Relaxed structures: Ta5Nb2MoC8

In Ta5Nb2MoC8, one Nb atom in 4 was replaced by V, Zr or W. All runs used one cell of 32 atoms, in which the atoms and the lattice relaxed.

V substituting for Nb in Ta5Nb2MoC8 (C2/m), 1 in 4, relaxed in r2SCAN:
32
Lattice="-5.4401 3.1371 0.0049 -5.4445 -3.1448 0.0018 3.6218 0.0076 10.2317" pbc="T T T"
Nb -2.722 -1.572 0.001
Mo -5.442 -0.004 0.003
Ta 0 0 0
V -2.72 1.569 0.002
C -6.375 -1.576 1.261
C -9.067 -0.029 1.271
C -3.62 0.026 1.265
C -6.345 1.577 1.293
Ta -7.264 -0.011 2.54
Ta -1.827 0.022 2.529
Ta -4.525 1.571 2.538
Ta -4.537 -1.574 2.563
C -2.731 -1.56 3.812
C -5.433 -0.003 3.814
C -0.002 0.004 3.806
C -2.729 1.564 3.822
Nb -0.911 -1.569 5.117
Ta -3.631 0 5.119
Mo 1.811 0.004 5.116
Nb -0.909 1.572 5.118
C -4.534 -1.564 6.417
C -7.26 -0.004 6.433
C -1.83 0.003 6.425
C -4.532 1.56 6.426
Ta -2.737 -1.571 7.7
Ta -5.435 -0.022 7.71
Ta 0.002 0.011 7.699
Ta -2.725 1.574 7.676
C -0.918 -1.577 8.946
C -3.643 -0.026 8.974
C 1.804 0.029 8.968
C -0.888 1.576 8.978

V substituting for Nb in Ta5Nb2MoC8 (C2/m), 1 in 4, relaxed in PBEsol:
32
Lattice="-5.408 3.1186 0.0032 -5.412 -3.1255 0.0006 3.603 0.0065 10.1742" pbc="T T T"
Nb -2.706 -1.563 0
Mo -5.41 -0.003 0.002
Ta 0 0 0
V -2.704 1.559 0.002
C -6.341 -1.563 1.244
C -3.599 0.029 1.248
C -9.008 -0.033 1.254
C -6.306 1.562 1.278
Ta -4.51 -1.563 2.536
Ta -7.219 -0.01 2.527
Ta -1.813 0.017 2.519
Ta -4.499 1.561 2.526
C -2.715 -1.556 3.796
C -5.402 -0.004 3.794
C 0.003 0.004 3.791
C -2.712 1.56 3.805
Nb -0.904 -1.56 5.087
Ta -3.608 0 5.089
Mo 1.802 0.003 5.087
Nb -0.902 1.563 5.089
C -4.505 -1.56 6.373
C -7.22 -0.005 6.387
C -1.815 0.004 6.384
C -4.502 1.556 6.382
Ta -2.707 1.562 7.642
Ta -2.718 -1.561 7.652
Ta -5.404 -0.017 7.659
Ta 0.002 0.009 7.651
C -0.911 -1.563 8.9
C -3.618 -0.029 8.93
C 1.791 0.032 8.924
C -0.876 1.562 8.934

Zr substituting for Nb in Ta5Nb2MoC8 (C2/m), 1 in 4, relaxed in r2SCAN:
32
Lattice="-5.4708 3.1613 0.001 -5.4687 -3.1575 0.0031 3.6426 -0.0047 10.3206" pbc="T T T"
Nb -2.734 -1.579 0.002
Mo -5.47 0.002 0.002
Ta 0 0 0
Zr -2.735 1.581 0
C -6.352 -1.59 1.334
C -9.14 0.022 1.333
C -3.659 -0.021 1.34
C -6.376 1.587 1.312
Ta -4.558 -1.578 2.598
Ta -7.293 0.005 2.6
Ta -1.822 -0.003 2.585
Ta -4.563 1.581 2.595
C -2.737 -1.571 3.865
C -5.462 0.004 3.866
C -0.002 -0.005 3.858
C -2.742 1.569 3.862
Nb -0.913 -1.581 5.162
Ta -3.648 0 5.162
Mo 1.821 -0.002 5.16
Nb -0.914 1.578 5.161
C -4.555 -1.57 6.463
C -7.295 0.004 6.467
C -1.835 -0.005 6.458
C -4.56 1.57 6.459
Ta -2.733 -1.582 7.73
Ta -5.475 0.002 7.74
Ta -0.004 -0.006 7.725
Ta -2.738 1.577 7.726
C -0.921 -1.588 9.013
C -3.638 0.02 8.985
C 1.843 -0.023 8.991
C -0.944 1.589 8.991

Zr substituting for Nb in Ta5Nb2MoC8 (C2/m), 1 in 4, relaxed in PBEsol:
32
Lattice="-5.4393 3.1421 0.0004 -5.4373 -3.1388 0.0021 3.6232 -0.0039 10.2579" pbc="T T T"
Nb -2.719 -1.569 0.001
Mo -5.438 0.002 0.001
Ta 0 0 0
Zr -2.72 1.571 0
C -6.315 -1.574 1.318
C -9.085 0.022 1.321
C -3.642 -0.021 1.322
C -6.338 1.573 1.296
Ta -4.532 -1.569 2.585
Ta -7.251 0.005 2.58
Ta -1.812 -0.002 2.569
Ta -4.536 1.571 2.576
C -2.721 -1.566 3.847
C -5.433 0.004 3.845
C 0.002 -0.004 3.841
C -2.726 1.565 3.844
Nb -0.907 -1.571 5.13
Ta -3.627 0 5.13
Mo 1.812 -0.002 5.129
Nb -0.908 1.569 5.129
C -4.527 -1.566 6.417
C -7.256 0.004 6.419
C -1.821 -0.005 6.415
C -4.532 1.566 6.413
Ta -2.717 -1.572 7.684
Ta -5.442 0.001 7.692
Ta -0.003 -0.005 7.681
Ta -2.721 1.568 7.676
C -3.611 0.02 8.938
C 1.832 -0.023 8.94
C -0.939 1.573 8.943
C -0.915 -1.573 8.964

W substituting for Nb in Ta5Nb2MoC8 (C2/m), 1 in 4, relaxed in r2SCAN:
32
Lattice="-5.4489 3.1452 0.0013 -5.4503 -3.1476 0.0001 3.6318 0.0027 10.2615" pbc="T T T"
Nb -2.725 -1.574 0
Mo -5.45 -0.001 0.001
Ta 0 0 0
W -2.724 1.573 0.001
C -6.369 -1.581 1.279
C -9.086 -0.013 1.284
C -3.628 0.015 1.283
C -6.353 1.583 1.294
Ta -4.542 -1.573 2.566
Ta -7.268 -0.004 2.555
Ta -1.819 0.004 2.562
Ta -4.539 1.573 2.558
C -2.732 -1.564 3.828
C -5.438 -0.002 3.826
C 0.002 0.002 3.823
C -2.73 1.566 3.83
Nb -0.909 -1.572 5.131
Ta -3.634 0 5.131
Mo 1.816 0.001 5.131
Nb -0.909 1.574 5.131
C -4.537 -1.565 6.433
C -7.269 -0.002 6.44
C -1.829 0.002 6.437
C -4.535 1.565 6.435
Ta -2.729 -1.573 7.705
Ta -5.448 -0.004 7.701
Ta 0.001 0.004 7.707
Ta -2.725 1.573 7.697
C -0.914 -1.582 8.969
C -3.639 -0.015 8.98
C 1.819 0.013 8.979
C -0.899 1.581 8.984

W substituting for Nb in Ta5Nb2MoC8 (C2/m), 1 in 4, relaxed in PBEsol:
32
Lattice="-5.4173 3.1274 -0.0005 -5.4183 -3.129 -0.0009 3.6132 0.0012 10.2063" pbc="T T T"
Nb -2.709 -1.564 0
Mo -5.418 -0.001 -0.001
Ta 0 0 0
W -2.709 1.564 0
C -6.332 -1.567 1.265
C -9.03 -0.014 1.271
C -3.609 0.016 1.269
C -6.315 1.568 1.28
Ta -4.515 -1.564 2.544
Ta -7.224 -0.002 2.543
Ta -1.807 0.001 2.549
Ta -4.513 1.564 2.545
C -2.716 -1.561 3.813
C -5.408 -0.002 3.808
C 0.007 0.002 3.81
C -2.714 1.561 3.815
Nb -0.903 -1.564 5.103
Ta -3.611 0 5.102
Mo 1.807 0.001 5.103
Nb -0.902 1.564 5.103
C -4.508 -1.562 6.39
C -7.229 -0.002 6.395
C -1.815 0.002 6.397
C -4.506 1.561 6.391
Ta -2.709 -1.565 7.66
Ta -5.416 -0.002 7.656
Ta 0.002 0.001 7.662
Ta -2.708 1.563 7.661
C -0.907 -1.569 8.925
C -3.613 -0.016 8.936
C 1.807 0.013 8.934
C -0.891 1.567 8.94
